Relaxed structures: Ni4SiGe3

Biaxial strain was applied to Ni4SiGe3 in the (010) plane. Positive strain is tensile. Indices refer to the conventional cell of the ordered crystal (Pm). The atoms and the rest of the lattice relaxed, so that the only stress is the imposed one.

Ni4SiGe3 (Pm), +1% biaxial strain in the (010) plane, relaxed in PBE (VASP):
{"group": "Pm", "cell": {"a": 5.408, "b": 3.401, "c": 5.858, "beta": 90.0}, "sites": [["Ge", "1a", 0.1918, 0, 0.5861], ["Ge", "1b", 0.3122, 0.5, 0.0801], ["Ge", "1b", 0.8126, 0.5, 0.415], ["Ni", "1a", 0.5083, 0, 0.3049], ["Ni", "1a", 0.9996, 0, 0.1827], ["Ni", "1b", 0.5038, 0.5, 0.6984], ["Ni", "1b", 0.9831, 0.5, 0.8145], ["Si", "1a", 0.6886, 0, 0.9183]]}

Ni4SiGe3 (Pm), +2% biaxial strain in the (010) plane, relaxed in PBE (VASP):
{"group": "Pm", "cell": {"a": 5.462, "b": 3.339, "c": 5.916, "beta": 90.0}, "sites": [["Ge", "1a", 0.1926, 0, 0.5828], ["Ge", "1b", 0.3114, 0.5, 0.0764], ["Ge", "1b", 0.8125, 0.5, 0.4185], ["Ni", "1a", 0.5077, 0, 0.3047], ["Ni", "1a", 0.9985, 0, 0.1826], ["Ni", "1b", 0.5055, 0.5, 0.6986], ["Ni", "1b", 0.983, 0.5, 0.8146], ["Si", "1a", 0.6887, 0, 0.9219]]}

Ni4SiGe3 (Pm), +3% biaxial strain in the (010) plane, relaxed in PBE (VASP):
{"group": "Pm", "cell": {"a": 5.515, "b": 3.283, "c": 5.974, "beta": 90.0}, "sites": [["Ge", "1a", 0.1938, 0, 0.5798], ["Ge", "1b", 0.3103, 0.5, 0.0732], ["Ge", "1b", 0.8123, 0.5, 0.4217], ["Ni", "1a", 0.5074, 0, 0.3043], ["Ni", "1a", 0.9973, 0, 0.1826], ["Ni", "1b", 0.5072, 0.5, 0.6989], ["Ni", "1b", 0.9827, 0.5, 0.8146], ["Si", "1a", 0.6889, 0, 0.925]]}

Ni4SiGe3 (Pm), +3% biaxial strain in the (010) plane, other dimensions held, relaxed in PBE (VASP):
{"group": "Pm", "cell": {"a": 5.515, "b": 3.443, "c": 5.974, "beta": 90.0}, "sites": [["Ge", "1a", 0.1951, 0, 0.5853], ["Ge", "1b", 0.3089, 0.5, 0.079], ["Ge", "1b", 0.8096, 0.5, 0.4158], ["Ni", "1a", 0.5064, 0, 0.3016], ["Ni", "1a", 0.9964, 0, 0.1842], ["Ni", "1b", 0.5074, 0.5, 0.702], ["Ni", "1b", 0.9844, 0.5, 0.8129], ["Si", "1a", 0.6917, 0, 0.9191]]}
